Relaxed structures: CoGe

Films of CoGe with (001) faces were cut to different thicknesses. Each has the bulk's composition, and bare surfaces. The in-plane lattice was held at the bulk's, and all atoms relaxed.

The (001) surface of CoGe (P213), 4.6 Å film, relaxed in PBE (VASP):
8
Lattice="4.6356 0 0 0 4.6356 0 0 0 16.374" pbc="T T F"
Ge 3.122 1.689 6.661
Co 3.895 3.992 6.859
Ge 1.551 3.934 7.223
Co 0.703 1.612 7.523
Co 3.021 0.706 8.851
Ge 3.869 3.019 9.152
Co 1.577 2.962 9.515
Ge 0.805 0.629 9.713
